Relaxed structures: Zn4S2SeTe

One point defect at a time was put into Zn4S2SeTe: S vacancy (site 1 of 2); Zn vacancy (next to 3 S and 1 Se); Se interstitial. The perfect cell has 32 atoms. Its lattice was held, and the atoms relaxed.

Zn4S2SeTe (P3m1), relaxed in PBEsol (VASP):
{"group": "P3m1", "cell": {"a": 3.963, "c": 12.997}, "sites": [["S", "1a", 0, 0, 0.8169], ["S", "1c", "2/3", "1/3", 0.0483], ["Se", "1b", "1/3", "2/3", 0.5758], ["Te", "1a", 0, 0, 0.311], ["Zn", "1a", 0, 0, 0.5116], ["Zn", "1a", 0, 0, 0.996], ["Zn", "1b", "1/3", "2/3", 0.7645], ["Zn", "1c", "2/3", "1/3", 0.2259]]}

A neutral S vacancy (site 1 of 2) in Zn4S2SeTe (P3m1), 32-atom cell, relaxed in PBEsol (VASP):
{"group": "P3m1", "cell": {"a": 7.925, "c": 12.997}, "sites": [["S", "1c", "2/3", "1/3", 0.1816], ["S", "3d", 0.1655, 0.3311, 0.1754], ["S", "3d", 0.5021, 0.0041, 0.945], ["Se", "1b", "1/3", "2/3", 0.4285], ["Se", "3d", 0.3305, 0.1653, 0.4225], ["Te", "1c", "2/3", "1/3", 0.6829], ["Te", "3d", 0.1527, 0.3055, 0.6998], ["Zn", "1a", 0, 0, 0.8418], ["Zn", "1b", "1/3", "2/3", 0.235], ["Zn", "1c", "2/3", "1/3", 0.0027], ["Zn", "1c", "2/3", "1/3", 0.4836], ["Zn", "3d", 0.0043, 0.5021, 0.765], ["Zn", "3d", 0.1646, 0.3291, 0.4951], ["Zn", "3d", 0.17, 0.34, 0.9947], ["Zn", "3d", 0.3314, 0.1657, 0.2334]]}

A neutral Zn vacancy (next to 3 S and 1 Se) in Zn4S2SeTe (P3m1), 32-atom cell, relaxed in PBEsol (VASP):
{"group": "P3m1", "cell": {"a": 7.925, "c": 12.997}, "sites": [["S", "1b", "1/3", "2/3", 0.1884], ["S", "1c", "2/3", "1/3", 0.9516], ["S", "3d", 0.1667, 0.3334, 0.9555], ["S", "3d", 0.3323, 0.1662, 0.1874], ["Se", "1a", 0, 0, 0.4059], ["Se", "3d", 0.5014, 0.0028, 0.4235], ["Te", "1b", "1/3", "2/3", 0.6856], ["Te", "3d", 0.3311, 0.1656, 0.6855], ["Zn", "1b", "1/3", "2/3", 0.0121], ["Zn", "1b", "1/3", "2/3", 0.4767], ["Zn", "1c", "2/3", "1/3", 0.7788], ["Zn", "3d", 0.1672, 0.3343, 0.7822], ["Zn", "3d", 0.319, 0.1595, 0.4782], ["Zn", "3d", 0.3361, 0.1681, 0.0142], ["Zn", "3d", 0.5066, 0.0131, 0.2287]]}

A neutral Se interstitial in Zn4S2SeTe (P3m1), 32-atom cell, relaxed in PBEsol (VASP):
33
Lattice="7.925 0 0 -3.9625 6.8633 0 0 0 12.997" pbc="T T T"
Zn 3.928 0.007 0.029
Zn 7.869 -0.001 0.108
Zn 5.936 3.429 0.093
Zn 1.964 3.451 0.12
S 0.01 0.025 2.401
S 4.025 0.032 2.363
S 2.005 3.439 2.414
S -1.928 3.45 2.385
Zn -1.953 5.755 2.87
Zn 4.007 2.346 2.973
Zn 2.038 5.706 3.018
Zn 0.038 2.302 3.067
Se -1.859 5.673 5.271
Se 4.103 2.405 5.379
Se 2.315 5.54 5.425
Se 0.079 2.251 5.524
Zn 4.487 0.106 5.822
Zn -1.857 3.484 6.313
Zn -3.743 6.839 6.34
Zn 2.067 3.285 6.406
Te -0.934 6.597 7.767
Te 1.943 3.417 9.008
Te 5.896 3.466 8.954
Te 3.77 6.858 8.988
Zn 3.919 4.583 10.119
Se 3.867 0.065 10.155
Zn 5.906 1.265 10.177
Zn -0.034 4.512 10.189
Zn 1.696 1.199 10.261
S 3.95 4.577 12.416
S 5.954 1.176 12.484
S -0.01 4.522 12.508
S 1.873 1.189 12.563
